Ge3Ga2S6 (R3m)

Ge3Ga2S6 was derived from Ge3Ga2Te6 (R3m; itself made from Ge3Bi2Te6 by substitution) by replacing Te by S.

Method
Structure relaxed by rev-vdW-DF2 in the program VASP.

Computing times, on virtual CPUs of a shared server
Method | k-points | One run
rev-vdW-DF2 (VASP) | 9×9×9 | 2.7 min on 16 CPUs
One run is the wall time to compute the 11-atom cell from scratch, at fixed geometry with those k-points, plus any analysis of its bands, orbitals and charges, which differs between methods.

The density of states is a broadened average over interpolated bands, and can be 20% or more from the value at the Fermi level itself. The formation energy's elemental references include the S8 molecule.

Properties
Method | Formation energy (eV/atom) | Volume per atom (Å³) | Density of states within 0.4 eV of E_F (states/eV per atom)
rev-vdW-DF2 | −0.487 | 20.18 | 0.16

It has no band gap in rev-vdW-DF2. Local-orbital LDA in the program SIESTA disagrees on the volume per atom, giving 18.68 Å³.

Structure
{"space_group": "R3m (No. 160, hexagonal axes)", "abc_angstrom": [3.6, 3.6, 59.329], "angles": [90, 90, 120], "sites": [["Ga", "3a", 0, 0, 0.9978], ["Ga", "3a", 0, 0, 0.2761], ["Ge", "3a", 0, 0, 0.4557], ["Ge", "3a", 0, 0, 0.547], ["Ge", "3a", 0, 0, 0.726], ["S", "3a", 0, 0, 0.0819], ["S", "3a", 0, 0, 0.1917], ["S", "3a", 0, 0, 0.3516], ["S", "3a", 0, 0, 0.6374], ["S", "3a", 0, 0, 0.8109], ["S", "3a", 0, 0, 0.9229]]}